Na2AsGeH (P21/m)

Na2AsGeH was built from Rb2SbSnH (P21/m) by replacing Sb by As, then replacing Sn by Ge, then replacing Rb by Na.

VASP relaxed the cell in r2SCAN+rVV10, with PBE PAW potentials (H, Na_pv, Ge_d, As), a 520 eV cutoff, Gaussian smearing of 0.1 eV. That geometry also served for the hybrid HSE06 (VASP) and mBEEF (VASP). A copy was also relaxed with rev-vdW-DF2 (VASP).

Computing times, on virtual CPUs of a shared Intel Xeon server
Method | k-points | One run
r2SCAN+rVV10 (VASP) | 6×9×4 | 3.7 min on 12 CPUs
rev-vdW-DF2 (VASP) | 6×9×4 | 2.2 min on 8 CPUs
mBEEF (VASP) | 6×9×4 | 6 min on 4 CPUs
HSE06 (VASP) | 3×5×2 | 6.4 min on 16 CPUs
One run is the wall time to compute the 10-atom cell from scratch, at fixed geometry with those k-points, plus any analysis of its bands, orbitals and charges, which differs between methods.

mBEEF is a meta-GGA that was fitted to molecules, solids and adsorption together. mBEEF typically makes a semiconductor's gap 0.5 eV too narrow.

The crystal is monoclinic (P21/m). Its primitive cell in POSCAR format:
Na2AsGeH
1.0
5.8188 0 -0.077
0 3.7498 0
-2.061 0 9.0269
H Na Ge As
2 4 2 2
Direct
0.4059 0.75 0.2189
0.5941 0.25 0.7811
0.2047 0.75 0.4086
0.7953 0.25 0.5914
0.7058 0.75 0.9322
0.2942 0.25 0.0678
0.679 0.75 0.3181
0.321 0.25 0.6819
0.1587 0.75 0.8056
0.8413 0.25 0.1944

Ge has 2 As at 2.50 and 1 H at 1.64 Å.

Property | Method and value
Band gap (eV) | r2SCAN+rVV10 gives 0.76, HSE06 gives 1.04, rev-vdW-DF2 gives 0.48, mBEEF gives 1.00
Formation energy (eV/atom) | r2SCAN+rVV10 gives −0.343, rev-vdW-DF2 gives −0.259
Volume per atom (Å³) | r2SCAN+rVV10 gives 19.64, rev-vdW-DF2 gives 20.27
Harmonic-mean electron mass (m_e) | r2SCAN+rVV10 gives 0.406
Harmonic-mean hole mass (m_e) | r2SCAN+rVV10 gives 0.50

In r2SCAN+rVV10 the gap is indirect; the valence edge is mainly As p and Ge p.